Crystal record: CsNa2Bi (R-3m)

CsNa2Bi was derived from CsNa2As (Pmmn; itself a constructed crystal) by relaxing it anew from a structure of space group R-3m, then replacing As by Bi.

How was it computed?
PBEsol: plane-wave DFT (VASP), gave the structure
HSE06: hybrid DFT (VASP), relaxed for itself
PET-OMat-S: machine-learned potential, relaxed for itself
r2SCAN: meta-GGA DFT (GPAW), relaxed for itself

Computing times, on virtual CPUs of a shared AMD EPYC server
Method | k-points | One run
PBEsol (VASP) | 7×7×7 | not given
r2SCAN (GPAW) | 7×7×7 | 2.6 min on 6 CPUs
rMGGAC (VASP) | 7×7×7 | not given
HSEsol (VASP) | 3×3×3 | not given
HSE06 (VASP) | 3×3×3 | not given
PET-OMat-S | n/a | under 1 s on 1 CPU
One run is the wall time to compute the 4-atom cell from scratch, at fixed geometry with those k-points, plus any analysis of its bands, orbitals and charges, which differs between methods. Semilocal runs correct the energies, forces and stresses of HSEsol (VASP) and HSE06 (VASP) for a coarse k-mesh, and a single run's time leaves them out.

Spin-orbit coupling is left out of the properties listed below, though the crystal holds Bi. The HSE06 k-mesh is coarse, which can put its gap about 0.1 eV off.

Where are the atoms?
Trigonal, R-3m (No. 166, hexagonal axes), with a = 5.430 Å, c = 18.361 Å
Na 6c (0, 0, 0.2036)
Bi 3b (0, 0, 1/2)
Cs 3a (0, 0, 0)

What is known of its stability?
At 0 K, PBEsol finds no imaginary vibration at the zone centre.

What does the calculation predict?
Property | PBEsol | HSE06 | PET-OMat-S | r2SCAN
Band gap (eV) | 0.00 | 0.38 | n/a | 0.37
Formation energy (eV/atom) | −0.368 | −0.430 | −0.353 | −0.497
Volume per atom (Å³) | 39.07 | 40.82 | 42.99 | 41.11
Bulk modulus (GPa) | 9 | n/a | 9 | 10
Harmonic-mean electron mass (m_e) | n/a | 0.066 | n/a | 0.079
Harmonic-mean hole mass (m_e) | n/a | 0.15 | n/a | 0.18
Shear modulus (GPa) | 8 | n/a | 6 | 8
Debye temperature from elasticity (K) | 134 | n/a | 122 | 138

It has no band gap in PBEsol. rMGGAC in the program VASP disagrees on the band gap, giving 0.91 eV. Local-orbital PBEsol+D3 in the program SIESTA has no result, as it relaxes the crystal to another structure.